Relaxed structures: CuZr2Sb3

One point defect at a time was put into CuZr2Sb3: Zr vacancy; Sb vacancy (8-fold site); Sb vacancy (5-fold site). The perfect cell has 24 atoms. Its lattice was held, and the atoms relaxed.

A neutral Zr vacancy in CuZr2Sb3 (P-4m2), 24-atom cell, relaxed in PBEsol (VASP):
23
Lattice="0 7.7546 0 -7.7546 0 0 3.8773 3.8773 8.555" pbc="T T T"
Cu 0 3.861 0.122
Cu 0 7.771 0.122
Zr -5.793 3.876 2.233
Zr -1.961 3.876 2.233
Zr -5.793 7.756 2.233
Zr -1.961 7.756 2.233
Sb 0 1.939 3.038
Sb -3.877 1.939 3.247
Sb 0 5.816 3.212
Sb -3.877 5.816 3.389
Sb -1.873 3.829 5.311
Sb 1.872 3.829 5.311
Sb -1.873 7.803 5.311
Sb 1.872 7.803 5.311
Zr 0 5.816 6.297
Zr -3.877 9.693 6.318
Zr -3.877 5.816 6.354
Sb -1.904 5.816 8.528
Sb 1.904 5.816 8.528
Cu 0 7.817 8.53
Sb -1.94 9.693 8.534
Sb 1.94 9.693 8.534
Cu 0 11.57 8.53

A neutral Sb vacancy (8-fold site) in CuZr2Sb3 (P-4m2), 24-atom cell, relaxed in PBEsol (VASP):
{"group": "I-4m2", "cell": {"a": 7.755, "c": 17.11}, "sites": [["Cu", "8g", 0.2498, 0.2498, 0.5], ["Sb", "2b", 0, 0, 0.5], ["Sb", "4f", 0, 0.5, 0.501], ["Sb", "8i", 0, 0.2486, 0.814], ["Sb", "8i", 0, 0.2523, 0.3088], ["Zr", "8i", 0, 0.2483, 0.6309], ["Zr", "8i", 0, 0.2507, 0.129]]}

A neutral Sb vacancy (5-fold site) in CuZr2Sb3 (P-4m2), 24-atom cell, relaxed in PBEsol (VASP):
23
Lattice="0 7.7546 0 -7.7546 0 0 3.8773 3.8773 8.555" pbc="T T T"
Sb -5.888 1.939 0.033
Sb -1.866 1.939 0.033
Cu -3.877 3.869 0.02
Cu -3.877 7.763 0.02
Cu 0 3.902 0.08
Cu 0 7.73 0.08
Zr -5.772 3.899 2.24
Zr -1.983 3.899 2.24
Zr -5.772 7.733 2.24
Zr -1.983 7.733 2.24
Sb -3.877 1.939 3.217
Sb -3.877 5.816 3.201
Sb 0 5.816 3.18
Sb -1.908 3.872 5.29
Sb 1.908 3.872 5.29
Sb -1.908 7.76 5.29
Sb 1.908 7.76 5.29
Zr -3.877 5.816 6.262
Zr -3.877 9.693 6.307
Zr 0 9.693 6.291
Zr 0 5.816 6.378
Sb -1.926 9.693 8.543
Sb 1.926 9.693 8.543
